Tetragonal Pt10PbGeP2 from first principles

Pt10PbGeP2 was derived from Pt5SnP (P4/mmm) by replacing Sn by Pb, then replacing 50% of the Pb by Ge in an ordered pattern.

Our DFT code relaxed the cell in r2SCAN, with our DFT code's soft PAW datasets, plane waves to 500 eV, Gaussian smearing of 0.1 eV. A copy was also relaxed with the hybrid HSE06 (our DFT code), the machine-learned potential PET-OMat-S and the hybrid HSEsol (our DFT code).

Computing times, on virtual CPUs of a shared AMD EPYC server
Method | k-points | One run
r2SCAN (our DFT code) | 6×6×6 | 74 s on 1 CPU
r2SCAN (VASP) | 6×6×6 | not given
r2SCAN+SOC (our DFT code) | 6×6×6 | 92 s on 4 CPUs
TASK (VASP) | 6×6×6 | not given
HSEsol (our DFT code) | 6×6×6 | 52 s on 12 CPUs
HSE06 (our DFT code) | 6×6×6 | 58 s on 12 CPUs
PET-OMat-S | n/a | under 1 s on 1 CPU
One run is the wall time to compute the 14-atom cell from scratch, at fixed geometry with those k-points, plus any analysis of its bands, orbitals and charges, which differs between methods.

A machine-learned potential finds that this structure, once disturbed, distorts and gains at least 22 meV per atom. The formation energy's elemental references include orthorhombic P. HSE06 tends to make a metal's bands too wide and its moments too large, so a GGA is often nearer to measurement. HSEsol tends to make a metal's bands too wide and its moments too large, so a GGA is often nearer to measurement. HSEsol is HSE06's screened hybrid on PBEsol in place of PBE. The density of states is a broadened average over interpolated bands, and can be 20% or more from the value at the Fermi level itself.

Method | Formation energy (eV/atom) | Volume per atom (Å³) | Bulk modulus (GPa) | Density of states within 0.4 eV of E_F (states/eV per atom)
r2SCAN | −0.274 | 15.89 | n/a | 0.39
HSE06 | −0.415 | 15.71 | n/a | 0.29
PET-OMat-S | −0.266 | 16.26 | 181 | n/a
HSEsol | n/a | 15.35 | n/a | 0.28

It has no band gap in r2SCAN. It has none in HSEsol or HSE06 either.

At 0 K, PBEsol in our DFT code finds it unstable, with imaginary vibration at the zone centre (down to 37i cm⁻¹).

data_Pt10PbGeP2
_symmetry_space_group_name_H-M 'I4/mmm'
_symmetry_Int_Tables_number 139
_cell_length_a 5.573
_cell_length_b 5.573
_cell_length_c 14.33
_cell_angle_alpha 90
_cell_angle_beta 90
_cell_angle_gamma 90
loop_
_atom_site_label
_atom_site_fract_x
_atom_site_fract_y
_atom_site_fract_z
P1 0 0.5 0.25
Ge1 0 0 0.5
Pb1 0 0 0
Pt1 0 0.5 0
Pt2 0.253 0.253 0.151